Cubic Sc2Hf6N from first principles

This crystal was derived from Sc2Zr6N (Fm-3m) by replacing Zr by Hf.

We optimised the atoms and lattice with plane-wave r2SCAN in VASP, keeping the symmetry. We then ran the hybrid HSE06 (VASP) and RPA@r2SCAN (VASP) on the result. For comparison we relaxed it with PBEsol (VASP).

Computing times, on virtual CPUs of a shared Intel Xeon server
Method | k-points | One run
r2SCAN (VASP) | 6×6×6 | 2.5 min on 2 CPUs
PBEsol (VASP) | 6×6×6 | 2.1 min on 1 CPU
MS2 (VASP) | 6×6×6 | 4 min on 2 CPUs
rMS-RPBEl (VASP) | 6×6×6 | 2.6 min on 2 CPUs
HSE06 (VASP) | 6×6×6 | 27 min on 16 CPUs
RPA@r2SCAN (VASP) | n/a | 5.3 h on 16 CPUs
One run is the wall time to compute the 9-atom cell from scratch, at fixed geometry with those k-points, plus any analysis of its bands, orbitals and charges, which differs between methods. HSE06 (VASP) takes its exact exchange from every second k-point along each axis. The RPA's time for a cell covers about twenty starts of its program, on the primitive cell and several k-meshes, which count as one run.

The RPA's numerical error is about 5 meV per atom in a crystal with a clear gap and 15 in one without, or at times three times that, so it doesn't resolve smaller differences. HSE06 tends to make a metal's bands too wide and its moments too large, so a GGA is often nearer to measurement. The density of states is a broadened average over interpolated bands, and can be 20% or more from the value at the Fermi level itself.

Property | Method and value
Formation energy (eV/atom) | r2SCAN gives −0.366, PBEsol gives −0.388, RPA@r2SCAN gives −0.328
Volume per atom (Å³) | r2SCAN gives 20.24, PBEsol gives 19.56
Bulk modulus (GPa) | r2SCAN gives 105, PBEsol gives 113
Density of states at E_F (states/eV per atom) | r2SCAN gives 1.14, HSE06 gives 0.89, PBEsol gives 1.13
Shear modulus (GPa) | r2SCAN gives 45, PBEsol gives 49
Debye temperature from elasticity (K) | r2SCAN gives 250, PBEsol gives 260
Highest phonon at Γ (cm⁻¹) | PBEsol gives 480

It has no band gap in r2SCAN, and the states at the Fermi level are mainly Hf d and Sc d. It has none in HSE06 either.

At 0 K, PBEsol finds no imaginary vibration at the zone centre.

The crystal is cubic (Fm-3m). Its primitive cell in POSCAR format:
Sc2Hf6N
1.0
0 4.4994 4.4994
4.4994 0 4.4994
4.4994 4.4994 0
N Sc Hf
1 2 6
Direct
0 0 0
0.25 0.25 0.25
0.75 0.75 0.75
0.7485 0.2515 0.2515
0.2515 0.7485 0.7485
0.2515 0.7485 0.2515
0.7485 0.2515 0.7485
0.2515 0.2515 0.7485
0.7485 0.7485 0.2515